Relaxed structures: Ca2Mg3Zn

In Ca2Mg3Zn, one Zn atom in 4 was replaced by In, Sn or Au. All runs used one cell of 24 atoms, in which the atoms and the lattice relaxed.

Ca2Mg3Zn (R-3m), relaxed in r2SCAN+SOC:
{"group": "R-3m", "cell": {"a": 6.063, "c": 14.633}, "sites": [["Ca", "6c", 0, 0, 0.3736], ["Mg", "9d", 0, 0.5, 0.5], ["Zn", "3a", 0, 0, 0]]}

Ca2Mg3Zn (R-3m), relaxed in HSE06:
{"group": "R-3m", "cell": {"a": 6.113, "c": 14.77}, "sites": [["Ca", "6c", 0, 0, 0.3738], ["Mg", "9d", 0, 0.5, 0.5], ["Zn", "3a", 0, 0, 0]]}

In substituting for Zn in Ca2Mg3Zn (R-3m), 1 in 4, relaxed in r2SCAN:
{"group": "R-3m", "cell": {"a": 12.137, "c": 14.802}, "sites": [["Ca", "6c", 0, 0, 0.3748], ["Ca", "18h", 0.0011, 0.5005, 0.6269], ["In", "3a", 0, 0, 0], ["Mg", "18g", 0, 0.2493, 0.5], ["Mg", "18h", 0.0842, 0.1684, 0.1715], ["Zn", "9e", 0, 0.5, 0]]}

In substituting for Zn in Ca2Mg3Zn (R-3m), 1 in 4, relaxed in PBEsol:
{"group": "R-3m", "cell": {"a": 12.053, "c": 14.654}, "sites": [["Ca", "6c", 0, 0, 0.3749], ["Ca", "18h", 0.0011, 0.5006, 0.627], ["In", "3a", 0, 0, 0], ["Mg", "18g", 0, 0.2493, 0.5], ["Mg", "18h", 0.0842, 0.1684, 0.1719], ["Zn", "9e", 0, 0.5, 0]]}

In substituting for Zn in Ca2Mg3Zn (R-3m), 1 in 4, relaxed in HSE06:
{"group": "R-3m", "cell": {"a": 12.214, "c": 14.949}, "sites": [["Ca", "6c", 0, 0, 0.3745], ["Ca", "18h", 0.0015, 0.5008, 0.6266], ["In", "3a", 0, 0, 0], ["Mg", "18g", 0, 0.2493, 0.5], ["Mg", "18h", 0.084, 0.168, 0.1706], ["Zn", "9e", 0, 0.5, 0]]}

Sn substituting for Zn in Ca2Mg3Zn (R-3m), 1 in 4, relaxed in r2SCAN:
{"group": "R-3m", "cell": {"a": 12.102, "c": 14.841}, "sites": [["Ca", "6c", 0, 0, 0.3745], ["Ca", "18h", 0.0028, 0.5014, 0.6267], ["Mg", "18g", 0, 0.25, 0.5], ["Mg", "18h", 0.084, 0.1681, 0.1728], ["Sn", "3a", 0, 0, 0], ["Zn", "9e", 0, 0.5, 0]]}

Sn substituting for Zn in Ca2Mg3Zn (R-3m), 1 in 4, relaxed in PBEsol:
{"group": "R-3m", "cell": {"a": 12.018, "c": 14.701}, "sites": [["Ca", "6c", 0, 0, 0.3746], ["Ca", "18h", 0.0029, 0.5015, 0.6269], ["Mg", "18g", 0, 0.2499, 0.5], ["Mg", "18h", 0.084, 0.168, 0.1731], ["Sn", "3a", 0, 0, 0], ["Zn", "9e", 0, 0.5, 0]]}

Sn substituting for Zn in Ca2Mg3Zn (R-3m), 1 in 4, relaxed in HSE06:
{"group": "R-3m", "cell": {"a": 12.184, "c": 14.961}, "sites": [["Ca", "6c", 0, 0, 0.3743], ["Ca", "18h", 0.003, 0.5015, 0.6263], ["Mg", "18g", 0, 0.25, 0.5], ["Mg", "18h", 0.0838, 0.1676, 0.1717], ["Sn", "3a", 0, 0, 0], ["Zn", "9e", 0, 0.5, 0]]}

Au substituting for Zn in Ca2Mg3Zn (R-3m), 1 in 4, relaxed in r2SCAN:
{"group": "R-3m", "cell": {"a": 12.09, "c": 14.601}, "sites": [["Au", "3a", 0, 0, 0], ["Ca", "6c", 0, 0, 0.3725], ["Ca", "18h", 0.0014, 0.5007, 0.6264], ["Mg", "18g", 0, 0.2503, 0.5], ["Mg", "18h", 0.0827, 0.1653, 0.1636], ["Zn", "9e", 0, 0.5, 0]]}

Au substituting for Zn in Ca2Mg3Zn (R-3m), 1 in 4, relaxed in PBEsol:
{"group": "R-3m", "cell": {"a": 12.008, "c": 14.454}, "sites": [["Au", "3a", 0, 0, 0], ["Ca", "6c", 0, 0, 0.3724], ["Ca", "18h", 0.0014, 0.5007, 0.6264], ["Mg", "18g", 0, 0.2502, 0.5], ["Mg", "18h", 0.0827, 0.1655, 0.1636], ["Zn", "9e", 0, 0.5, 0]]}

Au substituting for Zn in Ca2Mg3Zn (R-3m), 1 in 4, relaxed in r2SCAN+SOC:
{"group": "R-3m", "cell": {"a": 12.083, "c": 14.594}, "sites": [["Au", "3a", 0, 0, 0], ["Ca", "6c", 0, 0, 0.3724], ["Ca", "18h", 0.0017, 0.5009, 0.6264], ["Mg", "18g", 0, 0.2503, 0.5], ["Mg", "18h", 0.0826, 0.1652, 0.1631], ["Zn", "9e", 0, 0.5, 0]]}

Au substituting for Zn in Ca2Mg3Zn (R-3m), 1 in 4, relaxed in HSE06:
{"group": "R-3m", "cell": {"a": 12.187, "c": 14.714}, "sites": [["Au", "3a", 0, 0, 0], ["Ca", "6c", 0, 0, 0.3726], ["Ca", "18h", 0.0013, 0.5007, 0.6261], ["Mg", "18g", 0, 0.2503, 0.5], ["Mg", "18h", 0.0825, 0.1651, 0.1627], ["Zn", "9e", 0, 0.5, 0]]}
